Relaxed structures: RhCo

Films of RhCo with (10-10) faces were cut to different thicknesses. Each has the bulk's composition, and bare surfaces. Indices refer to the conventional cell of the ordered crystal (R-3m). On the cubic axes of the simpler crystal in which Co and Rh aren't told apart, (10-10) is of the type {211}. The in-plane lattice was held at the bulk's, and all atoms relaxed.

The (10-10) surface of RhCo (R-3m), 3.8 Å film, spin-polarized, relaxed in PBE:
10
Lattice="2.6445 0 0 0 12.7235 0 0 0 16.0522" pbc="T T F"
Rh 1.322 8.477 6.627
Co 1.322 2.136 6.671
Rh 0 4.255 7.167
Co 0 10.547 7.416
Rh 1.322 0 8.026
Co 1.322 6.362 8.026
Co 0 2.177 8.636
Rh 0 8.469 8.885
Rh 1.322 4.246 9.425
Co 1.322 10.587 9.381

The (10-10) surface of RhCo (R-3m), 4.6 Å film, spin-polarized, relaxed in PBE:
12
Lattice="2.6445 0 0 0 12.7235 0 0 0 16.8152" pbc="T T F"
Co 1.322 2.203 6.685
Rh 1.322 8.476 6.732
Rh 0 4.273 7.267
Co 0 10.544 7.405
Rh 1.322 12.708 7.783
Co 1.322 6.369 8.111
Co 0 2.113 8.704
Rh 0 8.498 9.032
Co 1.322 10.662 9.41
Rh 1.322 4.209 9.548
Rh 0 0.006 10.083
Co 0 6.28 10.13

The (10-10) surface of RhCo (R-3m), 5.3 Å film, spin-polarized, relaxed in PBE:
14
Lattice="2.6445 0 0 0 12.7235 0 0 0 17.5783" pbc="T T F"
Rh 1.322 8.556 6.548
Co 1.322 2.203 6.751
Rh 0 4.282 7.397
Co 0 10.593 7.412
Rh 1.322 0 7.87
Co 1.322 6.381 8.06
Co 0 2.121 8.789
Rh 0 8.482 8.789
Co 1.322 10.584 9.519
Rh 1.322 4.241 9.708
Co 0 6.371 10.166
Rh 0 12.683 10.181
Co 1.322 2.038 10.827
Rh 1.322 8.408 11.03

The (10-10) surface of RhCo (R-3m), 6.1 Å film, spin-polarized, relaxed in PBE:
16
Lattice="2.6445 0 0 0 12.7235 0 0 0 18.3413" pbc="T T F"
Rh 1.322 8.601 6.582
Co 1.322 2.14 6.755
Rh 0 4.268 7.242
Co 0 10.604 7.432
Rh 1.322 0 8.003
Co 1.322 6.374 8.059
Co 0 2.148 8.773
Rh 0 8.441 8.813
Rh 1.322 4.283 9.528
Co 1.322 10.575 9.568
Rh 0 0 10.338
Co 0 6.35 10.282
Co 1.322 2.119 10.909
Rh 1.322 8.455 11.099
Co 0 10.584 11.587
Rh 0 4.122 11.76
